Relaxed structures: CaCu2O3

Biaxial strain was applied to CaCu2O3 in the (001) plane. Positive strain is tensile. The atoms and the rest of the lattice relaxed, so that the only stress is the imposed one.

CaCu2O3 (Pmmn), relaxed in r2SCAN:
{"group": "Pmmn", "origin": 2, "cell": {"a": 4.074, "b": 10.121, "c": 3.548}, "sites": [["Ca", "2a", 0.25, 0.25, 0.887], ["Cu", "4e", 0.25, 0.5854, 0.6209], ["O", "2b", 0.25, 0.75, 0.8509], ["O", "4e", 0.25, 0.0844, 0.408]]}

CaCu2O3 (Pmmn), relaxed in PBEsol:
{"group": "Pmmn", "origin": 2, "cell": {"a": 4.066, "b": 10.005, "c": 3.571}, "sites": [["Ca", "2a", 0.25, 0.25, 0.8861], ["Cu", "4e", 0.25, 0.5858, 0.6233], ["O", "2b", 0.25, 0.75, 0.8592], ["O", "4e", 0.25, 0.0848, 0.4085]]}

CaCu2O3 (Pmmn), relaxed in r2SCAN+D3(BJ)-ATM:
{"group": "Pmmn", "origin": 2, "cell": {"a": 4.064, "b": 10.098, "c": 3.506}, "sites": [["Ca", "2a", 0.25, 0.25, 0.8787], ["Cu", "4e", 0.25, 0.585, 0.6255], ["O", "2b", 0.25, 0.75, 0.857], ["O", "4e", 0.25, 0.0837, 0.4008]]}

CaCu2O3 (Pmmn), relaxed in HSE06:
{"group": "Pmmn", "origin": 2, "cell": {"a": 4.101, "b": 10.067, "c": 3.597}, "sites": [["Ca", "2a", 0.25, 0.25, 0.8967], ["Cu", "4e", 0.25, 0.586, 0.6192], ["O", "2b", 0.25, 0.75, 0.854], ["O", "4e", 0.25, 0.0848, 0.412]]}

CaCu2O3 (Pmmn), -1% biaxial strain in the (001) plane, relaxed in r2SCAN:
{"group": "Pmmn", "origin": 2, "cell": {"a": 4.033, "b": 10.019, "c": 3.593}, "sites": [["Ca", "2a", 0.25, 0.25, 0.8758], ["Cu", "4e", 0.25, 0.5853, 0.6283], ["O", "2b", 0.25, 0.75, 0.8643], ["O", "4e", 0.25, 0.0838, 0.4014]]}

CaCu2O3 (Pmmn), -1% biaxial strain in the (001) plane, relaxed in PBEsol:
{"group": "Pmmn", "origin": 2, "cell": {"a": 4.025, "b": 9.905, "c": 3.619}, "sites": [["Ca", "2a", 0.25, 0.25, 0.875], ["Cu", "4e", 0.25, 0.5858, 0.6303], ["O", "2b", 0.25, 0.75, 0.872], ["O", "4e", 0.25, 0.0842, 0.4025]]}

CaCu2O3 (Pmmn), -1% biaxial strain in the (001) plane, relaxed in r2SCAN+D3(BJ)-ATM:
{"group": "Pmmn", "origin": 2, "cell": {"a": 4.024, "b": 9.992, "c": 3.548}, "sites": [["Ca", "2a", 0.25, 0.25, 0.8672], ["Cu", "4e", 0.25, 0.5848, 0.6333], ["O", "2b", 0.25, 0.75, 0.8711], ["O", "4e", 0.25, 0.0831, 0.3937]]}

CaCu2O3 (Pmmn), -1% biaxial strain in the (001) plane, relaxed in HSE06:
{"group": "Pmmn", "origin": 2, "cell": {"a": 4.06, "b": 9.964, "c": 3.64}, "sites": [["Ca", "2a", 0.25, 0.25, 0.8859], ["Cu", "4e", 0.25, 0.586, 0.6256], ["O", "2b", 0.25, 0.75, 0.8666], ["O", "4e", 0.25, 0.0843, 0.4058]]}

CaCu2O3 (Pmmn), -0.5% biaxial strain in the (001) plane, relaxed in r2SCAN:
{"group": "Pmmn", "origin": 2, "cell": {"a": 4.053, "b": 10.07, "c": 3.57}, "sites": [["Ca", "2a", 0.25, 0.25, 0.8813], ["Cu", "4e", 0.25, 0.5854, 0.6248], ["O", "2b", 0.25, 0.75, 0.8578], ["O", "4e", 0.25, 0.0841, 0.4045]]}

CaCu2O3 (Pmmn), -0.5% biaxial strain in the (001) plane, relaxed in PBEsol:
{"group": "Pmmn", "origin": 2, "cell": {"a": 4.046, "b": 9.955, "c": 3.594}, "sites": [["Ca", "2a", 0.25, 0.25, 0.8805], ["Cu", "4e", 0.25, 0.5858, 0.6269], ["O", "2b", 0.25, 0.75, 0.8658], ["O", "4e", 0.25, 0.0845, 0.4054]]}

CaCu2O3 (Pmmn), -0.5% biaxial strain in the (001) plane, relaxed in r2SCAN+D3(BJ)-ATM:
{"group": "Pmmn", "origin": 2, "cell": {"a": 4.044, "b": 10.043, "c": 3.527}, "sites": [["Ca", "2a", 0.25, 0.25, 0.8728], ["Cu", "4e", 0.25, 0.5849, 0.6296], ["O", "2b", 0.25, 0.75, 0.8646], ["O", "4e", 0.25, 0.0834, 0.3971]]}

CaCu2O3 (Pmmn), -0.5% biaxial strain in the (001) plane, relaxed in HSE06:
{"group": "Pmmn", "origin": 2, "cell": {"a": 4.081, "b": 10.015, "c": 3.618}, "sites": [["Ca", "2a", 0.25, 0.25, 0.8913], ["Cu", "4e", 0.25, 0.586, 0.6223], ["O", "2b", 0.25, 0.75, 0.8605], ["O", "4e", 0.25, 0.0846, 0.4088]]}

CaCu2O3 (Pmmn), +0.5% biaxial strain in the (001) plane, relaxed in r2SCAN:
{"group": "Pmmn", "origin": 2, "cell": {"a": 4.094, "b": 10.171, "c": 3.528}, "sites": [["Ca", "2a", 0.25, 0.25, 0.8927], ["Cu", "4e", 0.25, 0.5854, 0.6172], ["O", "2b", 0.25, 0.75, 0.8437], ["O", "4e", 0.25, 0.0846, 0.4116]]}

CaCu2O3 (Pmmn), +0.5% biaxial strain in the (001) plane, relaxed in PBEsol:
{"group": "Pmmn", "origin": 2, "cell": {"a": 4.086, "b": 10.055, "c": 3.548}, "sites": [["Ca", "2a", 0.25, 0.25, 0.8917], ["Cu", "4e", 0.25, 0.5858, 0.6197], ["O", "2b", 0.25, 0.75, 0.8525], ["O", "4e", 0.25, 0.085, 0.4118]]}

CaCu2O3 (Pmmn), +0.5% biaxial strain in the (001) plane, relaxed in r2SCAN+D3(BJ)-ATM:
{"group": "Pmmn", "origin": 2, "cell": {"a": 4.085, "b": 10.144, "c": 3.487}, "sites": [["Ca", "2a", 0.25, 0.25, 0.8844], ["Cu", "4e", 0.25, 0.585, 0.6218], ["O", "2b", 0.25, 0.75, 0.8505], ["O", "4e", 0.25, 0.084, 0.4044]]}

CaCu2O3 (Pmmn), +0.5% biaxial strain in the (001) plane, relaxed in HSE06:
{"group": "Pmmn", "origin": 2, "cell": {"a": 4.122, "b": 10.115, "c": 3.578}, "sites": [["Ca", "2a", 0.25, 0.25, 0.9021], ["Cu", "4e", 0.25, 0.586, 0.6158], ["O", "2b", 0.25, 0.75, 0.8478], ["O", "4e", 0.25, 0.085, 0.4151]]}

CaCu2O3 (Pmmn), +1% biaxial strain in the (001) plane, relaxed in r2SCAN:
{"group": "Pmmn", "origin": 2, "cell": {"a": 4.114, "b": 10.222, "c": 3.508}, "sites": [["Ca", "2a", 0.25, 0.25, 0.8985], ["Cu", "4e", 0.25, 0.5855, 0.6133], ["O", "2b", 0.25, 0.75, 0.8363], ["O", "4e", 0.25, 0.0849, 0.4153]]}

CaCu2O3 (Pmmn), +1% biaxial strain in the (001) plane, relaxed in PBEsol:
{"group": "Pmmn", "origin": 2, "cell": {"a": 4.107, "b": 10.105, "c": 3.527}, "sites": [["Ca", "2a", 0.25, 0.25, 0.8974], ["Cu", "4e", 0.25, 0.5858, 0.616], ["O", "2b", 0.25, 0.75, 0.8454], ["O", "4e", 0.25, 0.0853, 0.4153]]}

CaCu2O3 (Pmmn), +1% biaxial strain in the (001) plane, relaxed in r2SCAN+D3(BJ)-ATM:
{"group": "Pmmn", "origin": 2, "cell": {"a": 4.105, "b": 10.194, "c": 3.468}, "sites": [["Ca", "2a", 0.25, 0.25, 0.8903], ["Cu", "4e", 0.25, 0.5851, 0.6178], ["O", "2b", 0.25, 0.75, 0.8431], ["O", "4e", 0.25, 0.0843, 0.4084]]}

CaCu2O3 (Pmmn), +1% biaxial strain in the (001) plane, relaxed in HSE06:
{"group": "Pmmn", "origin": 2, "cell": {"a": 4.142, "b": 10.166, "c": 3.559}, "sites": [["Ca", "2a", 0.25, 0.25, 0.9077], ["Cu", "4e", 0.25, 0.586, 0.6124], ["O", "2b", 0.25, 0.75, 0.8411], ["O", "4e", 0.25, 0.0852, 0.4185]]}

CaCu2O3 (Pmmn), +1% biaxial strain in the (001) plane, other dimensions held, relaxed in r2SCAN:
{"group": "Pmmn", "origin": 2, "cell": {"a": 4.114, "b": 10.222, "c": 3.548}, "sites": [["Ca", "2a", 0.25, 0.25, 0.9026], ["Cu", "4e", 0.25, 0.5857, 0.6115], ["O", "2b", 0.25, 0.75, 0.8343], ["O", "4e", 0.25, 0.0852, 0.4191]]}

CaCu2O3 (Pmmn), +1% biaxial strain in the (001) plane, other dimensions held, relaxed in PBEsol:
{"group": "Pmmn", "origin": 2, "cell": {"a": 4.107, "b": 10.105, "c": 3.571}, "sites": [["Ca", "2a", 0.25, 0.25, 0.9014], ["Cu", "4e", 0.25, 0.5861, 0.6141], ["O", "2b", 0.25, 0.75, 0.8432], ["O", "4e", 0.25, 0.0856, 0.4192]]}

CaCu2O3 (Pmmn), +1% biaxial strain in the (001) plane, other dimensions held, relaxed in r2SCAN+D3(BJ)-ATM:
{"group": "Pmmn", "origin": 2, "cell": {"a": 4.105, "b": 10.194, "c": 3.507}, "sites": [["Ca", "2a", 0.25, 0.25, 0.8945], ["Cu", "4e", 0.25, 0.5854, 0.6158], ["O", "2b", 0.25, 0.75, 0.8409], ["O", "4e", 0.25, 0.0847, 0.4123]]}

CaCu2O3 (Pmmn), +1% biaxial strain in the (001) plane, other dimensions held, relaxed in HSE06:
{"group": "Pmmn", "origin": 2, "cell": {"a": 4.142, "b": 10.166, "c": 3.598}, "sites": [["Ca", "2a", 0.25, 0.25, 0.9114], ["Cu", "4e", 0.25, 0.5862, 0.6108], ["O", "2b", 0.25, 0.75, 0.8392], ["O", "4e", 0.25, 0.0855, 0.4216]]}
